Relaxed structures: BaCu2O2

Biaxial strain was applied to BaCu2O2 in the (001) plane. Positive strain is tensile. The atoms and the rest of the lattice relaxed, so that the only stress is the imposed one.

BaCu2O2 (I41/amd), relaxed in optB88-vdW (SIESTA):
{"group": "I4_1/amd", "origin": 2, "cell": {"a": 5.755, "c": 10.157}, "sites": [["Ba", "4a", 0, 0.25, 0.875], ["Cu", "8d", 0, 0, 0.5], ["O", "8e", 0, 0.25, 0.1342]]}

BaCu2O2 (I41/amd), +1% biaxial strain in the (001) plane, relaxed in r2SCAN (VASP) (doubtful):
{"group": "I4_1/amd", "origin": 2, "cell": {"a": 5.783, "c": 9.976}, "sites": [["Ba", "4a", 0, 0.25, 0.875], ["Cu", "8d", 0, 0, 0.5], ["O", "8e", 0, 0.25, 0.137]]}

BaCu2O2 (I41/amd), +1% biaxial strain in the (001) plane, relaxed in PBEsol (Quantum ESPRESSO) (doubtful):
{"group": "I4_1/amd", "origin": 2, "cell": {"a": 5.73, "c": 9.924}, "sites": [["Ba", "4a", 0, 0.25, 0.875], ["Cu", "8d", 0, 0, 0.5], ["O", "8e", 0, 0.25, 0.1367]]}

BaCu2O2 (I41/amd), +1% biaxial strain in the (001) plane, relaxed in optB88-vdW (SIESTA):
{"group": "I4_1/amd", "origin": 2, "cell": {"a": 5.811, "c": 10.079}, "sites": [["Ba", "4a", 0, 0.25, 0.875], ["Cu", "8d", 0, 0, 0.5], ["O", "8e", 0, 0.25, 0.1351]]}

BaCu2O2 (I41/amd), +2% biaxial strain in the (001) plane, relaxed in r2SCAN (VASP) (doubtful):
{"group": "I4_1/amd", "origin": 2, "cell": {"a": 5.84, "c": 9.895}, "sites": [["Ba", "4a", 0, 0.25, 0.875], ["Cu", "8d", 0, 0, 0.5], ["O", "8e", 0, 0.25, 0.138]]}

BaCu2O2 (I41/amd), +2% biaxial strain in the (001) plane, relaxed in PBEsol (Quantum ESPRESSO) (doubtful):
{"group": "I4_1/amd", "origin": 2, "cell": {"a": 5.786, "c": 9.856}, "sites": [["Ba", "4a", 0, 0.25, 0.875], ["Cu", "8d", 0, 0, 0.5], ["O", "8e", 0, 0.25, 0.1377]]}

BaCu2O2 (I41/amd), +2% biaxial strain in the (001) plane, relaxed in optB88-vdW (SIESTA):
{"group": "I4_1/amd", "origin": 2, "cell": {"a": 5.868, "c": 9.998}, "sites": [["Ba", "4a", 0, 0.25, 0.875], ["Cu", "8d", 0, 0, 0.5], ["O", "8e", 0, 0.25, 0.1361]]}

BaCu2O2 (I41/amd), +3% biaxial strain in the (001) plane, relaxed in r2SCAN (VASP) (doubtful):
{"group": "I4_1/amd", "origin": 2, "cell": {"a": 5.897, "c": 9.815}, "sites": [["Ba", "4a", 0, 0.25, 0.875], ["Cu", "8d", 0, 0, 0.5], ["O", "8e", 0, 0.25, 0.139]]}

BaCu2O2 (I41/amd), +3% biaxial strain in the (001) plane, relaxed in PBEsol (Quantum ESPRESSO) (doubtful):
{"group": "I4_1/amd", "origin": 2, "cell": {"a": 5.843, "c": 9.771}, "sites": [["Ba", "4a", 0, 0.25, 0.875], ["Cu", "8d", 0, 0, 0.5], ["O", "8e", 0, 0.25, 0.1388]]}

BaCu2O2 (I41/amd), +3% biaxial strain in the (001) plane, relaxed in optB88-vdW (SIESTA):
{"group": "I4_1/amd", "origin": 2, "cell": {"a": 5.926, "c": 9.921}, "sites": [["Ba", "4a", 0, 0.25, 0.875], ["Cu", "8d", 0, 0, 0.5], ["O", "8e", 0, 0.25, 0.1372]]}

BaCu2O2 (I41/amd), +3% biaxial strain in the (001) plane, other dimensions held, relaxed in r2SCAN (VASP) (doubtful):
{"group": "I4_1/amd", "origin": 2, "cell": {"a": 5.897, "c": 10.059}, "sites": [["Ba", "4a", 0, 0.25, 0.875], ["Cu", "8d", 0, 0, 0.5], ["O", "8e", 0, 0.25, 0.1398]]}

BaCu2O2 (I41/amd), +3% biaxial strain in the (001) plane, other dimensions held, relaxed in PBEsol (Quantum ESPRESSO) (doubtful):
{"group": "I4_1/amd", "origin": 2, "cell": {"a": 5.843, "c": 10.003}, "sites": [["Ba", "4a", 0, 0.25, 0.875], ["Cu", "8d", 0, 0, 0.5], ["O", "8e", 0, 0.25, 0.1395]]}

BaCu2O2 (I41/amd), +3% biaxial strain in the (001) plane, other dimensions held, relaxed in optB88-vdW (SIESTA):
{"group": "I4_1/amd", "origin": 2, "cell": {"a": 5.926, "c": 10.159}, "sites": [["Ba", "4a", 0, 0.25, 0.875], ["Cu", "8d", 0, 0, 0.5], ["O", "8e", 0, 0.25, 0.1377]]}
